Relaxed structures: Ir

Biaxial strain was applied to pure Ir in the (110) plane. Positive strain is tensile. The atoms and the rest of the lattice relaxed, so that the only stress is the imposed one.

Ir (Fm-3m), relaxed in r2SCAN (VASP):
{"group": "Fm-3m", "cell": {"a": 3.852}, "sites": [["Ir", "4a", 0, 0, 0]]}

Ir (Fm-3m), relaxed in rMS-RPBEl (VASP):
{"group": "Fm-3m", "cell": {"a": 3.825}, "sites": [["Ir", "4a", 0, 0, 0]]}

Ir (Fm-3m), relaxed in MS2 (VASP):
{"group": "Fm-3m", "cell": {"a": 3.822}, "sites": [["Ir", "4a", 0, 0, 0]]}

Ir (Fm-3m), relaxed in optB88-vdW (SIESTA):
{"group": "Fm-3m", "cell": {"a": 3.885}, "sites": [["Ir", "4a", 0, 0, 0]]}

Ir (Fm-3m), -3% biaxial strain in the (110) plane, relaxed in r2SCAN (VASP):
{"group": "Immm", "cell": {"a": 2.642, "b": 2.782, "c": 3.737}, "sites": [["Ir", "2a", 0, 0, 0]]}

Ir (Fm-3m), -3% biaxial strain in the (110) plane, relaxed in PBEsol (ABINIT):
{"group": "Immm", "cell": {"a": 2.628, "b": 2.766, "c": 3.717}, "sites": [["Ir", "2a", 0, 0, 0]]}

Ir (Fm-3m), -3% biaxial strain in the (110) plane, relaxed in LDA (GPAW):
{"group": "Immm", "cell": {"a": 2.609, "b": 2.747, "c": 3.689}, "sites": [["Ir", "2a", 0, 0, 0]]}

Ir (Fm-3m), -3% biaxial strain in the (110) plane, relaxed in rMS-RPBEl (VASP):
{"group": "Immm", "cell": {"a": 2.623, "b": 2.759, "c": 3.71}, "sites": [["Ir", "2a", 0, 0, 0]]}

Ir (Fm-3m), -3% biaxial strain in the (110) plane, relaxed in MS2 (VASP):
{"group": "Immm", "cell": {"a": 2.621, "b": 2.758, "c": 3.707}, "sites": [["Ir", "2a", 0, 0, 0]]}

Ir (Fm-3m), -3% biaxial strain in the (110) plane, relaxed in optB88-vdW (SIESTA):
{"group": "Immm", "cell": {"a": 2.665, "b": 2.806, "c": 3.769}, "sites": [["Ir", "2a", 0, 0, 0]]}

Ir (Fm-3m), -1.5% biaxial strain in the (110) plane, relaxed in r2SCAN (VASP):
{"group": "Immm", "cell": {"a": 2.683, "b": 2.75, "c": 3.794}, "sites": [["Ir", "2a", 0, 0, 0]]}

Ir (Fm-3m), -1.5% biaxial strain in the (110) plane, relaxed in PBEsol (ABINIT):
{"group": "Immm", "cell": {"a": 2.669, "b": 2.735, "c": 3.775}, "sites": [["Ir", "2a", 0, 0, 0]]}

Ir (Fm-3m), -1.5% biaxial strain in the (110) plane, relaxed in LDA (GPAW):
{"group": "Immm", "cell": {"a": 2.649, "b": 2.715, "c": 3.746}, "sites": [["Ir", "2a", 0, 0, 0]]}

Ir (Fm-3m), -1.5% biaxial strain in the (110) plane, relaxed in rMS-RPBEl (VASP):
{"group": "Immm", "cell": {"a": 2.664, "b": 2.729, "c": 3.767}, "sites": [["Ir", "2a", 0, 0, 0]]}

Ir (Fm-3m), -1.5% biaxial strain in the (110) plane, relaxed in MS2 (VASP):
{"group": "Immm", "cell": {"a": 2.662, "b": 2.728, "c": 3.764}, "sites": [["Ir", "2a", 0, 0, 0]]}

Ir (Fm-3m), -1.5% biaxial strain in the (110) plane, relaxed in optB88-vdW (SIESTA):
{"group": "Immm", "cell": {"a": 2.706, "b": 2.774, "c": 3.827}, "sites": [["Ir", "2a", 0, 0, 0]]}

Ir (Fm-3m), +1.5% biaxial strain in the (110) plane, relaxed in r2SCAN (VASP):
{"group": "Immm", "cell": {"a": 2.702, "b": 2.765, "c": 3.91}, "sites": [["Ir", "2a", 0, 0, 0]]}

Ir (Fm-3m), +1.5% biaxial strain in the (110) plane, relaxed in PBEsol (ABINIT):
{"group": "Immm", "cell": {"a": 2.689, "b": 2.75, "c": 3.89}, "sites": [["Ir", "2a", 0, 0, 0]]}

Ir (Fm-3m), +1.5% biaxial strain in the (110) plane, relaxed in LDA (GPAW):
{"group": "Immm", "cell": {"a": 2.668, "b": 2.73, "c": 3.86}, "sites": [["Ir", "2a", 0, 0, 0]]}

Ir (Fm-3m), +1.5% biaxial strain in the (110) plane, relaxed in rMS-RPBEl (VASP):
{"group": "Immm", "cell": {"a": 2.684, "b": 2.745, "c": 3.882}, "sites": [["Ir", "2a", 0, 0, 0]]}

Ir (Fm-3m), +1.5% biaxial strain in the (110) plane, relaxed in MS2 (VASP):
{"group": "Immm", "cell": {"a": 2.681, "b": 2.743, "c": 3.879}, "sites": [["Ir", "2a", 0, 0, 0]]}

Ir (Fm-3m), +1.5% biaxial strain in the (110) plane, relaxed in optB88-vdW (SIESTA):
{"group": "Immm", "cell": {"a": 2.725, "b": 2.788, "c": 3.943}, "sites": [["Ir", "2a", 0, 0, 0]]}

Ir (Fm-3m), +3% biaxial strain in the (110) plane, relaxed in r2SCAN (VASP):
{"group": "Immm", "cell": {"a": 2.683, "b": 2.806, "c": 3.968}, "sites": [["Ir", "2a", 0, 0, 0]]}

Ir (Fm-3m), +3% biaxial strain in the (110) plane, relaxed in PBEsol (ABINIT):
{"group": "Immm", "cell": {"a": 2.67, "b": 2.791, "c": 3.947}, "sites": [["Ir", "2a", 0, 0, 0]]}

Ir (Fm-3m), +3% biaxial strain in the (110) plane, relaxed in LDA (GPAW):
{"group": "Immm", "cell": {"a": 2.649, "b": 2.77, "c": 3.917}, "sites": [["Ir", "2a", 0, 0, 0]]}

Ir (Fm-3m), +3% biaxial strain in the (110) plane, relaxed in rMS-RPBEl (VASP):
{"group": "Immm", "cell": {"a": 2.666, "b": 2.785, "c": 3.939}, "sites": [["Ir", "2a", 0, 0, 0]]}

Ir (Fm-3m), +3% biaxial strain in the (110) plane, relaxed in MS2 (VASP):
{"group": "Immm", "cell": {"a": 2.663, "b": 2.783, "c": 3.936}, "sites": [["Ir", "2a", 0, 0, 0]]}

Ir (Fm-3m), +3% biaxial strain in the (110) plane, relaxed in optB88-vdW (SIESTA):
{"group": "Immm", "cell": {"a": 2.707, "b": 2.83, "c": 4.002}, "sites": [["Ir", "2a", 0, 0, 0]]}

Ir (Fm-3m), +3% biaxial strain in the (110) plane, other dimensions held, relaxed in r2SCAN (VASP):
{"group": "Immm", "cell": {"a": 2.724, "b": 2.806, "c": 3.968}, "sites": [["Ir", "2a", 0, 0, 0]]}

Ir (Fm-3m), +3% biaxial strain in the (110) plane, other dimensions held, relaxed in PBEsol (ABINIT):
{"group": "Immm", "cell": {"a": 2.71, "b": 2.791, "c": 3.947}, "sites": [["Ir", "2a", 0, 0, 0]]}

Ir (Fm-3m), +3% biaxial strain in the (110) plane, other dimensions held, relaxed in LDA (GPAW):
{"group": "Immm", "cell": {"a": 2.689, "b": 2.77, "c": 3.917}, "sites": [["Ir", "2a", 0, 0, 0]]}

Ir (Fm-3m), +3% biaxial strain in the (110) plane, other dimensions held, relaxed in rMS-RPBEl (VASP):
{"group": "Immm", "cell": {"a": 2.704, "b": 2.785, "c": 3.939}, "sites": [["Ir", "2a", 0, 0, 0]]}

Ir (Fm-3m), +3% biaxial strain in the (110) plane, other dimensions held, relaxed in MS2 (VASP):
{"group": "Immm", "cell": {"a": 2.702, "b": 2.783, "c": 3.936}, "sites": [["Ir", "2a", 0, 0, 0]]}

Ir (Fm-3m), +3% biaxial strain in the (110) plane, other dimensions held, relaxed in optB88-vdW (SIESTA):
{"group": "Immm", "cell": {"a": 2.747, "b": 2.83, "c": 4.002}, "sites": [["Ir", "2a", 0, 0, 0]]}
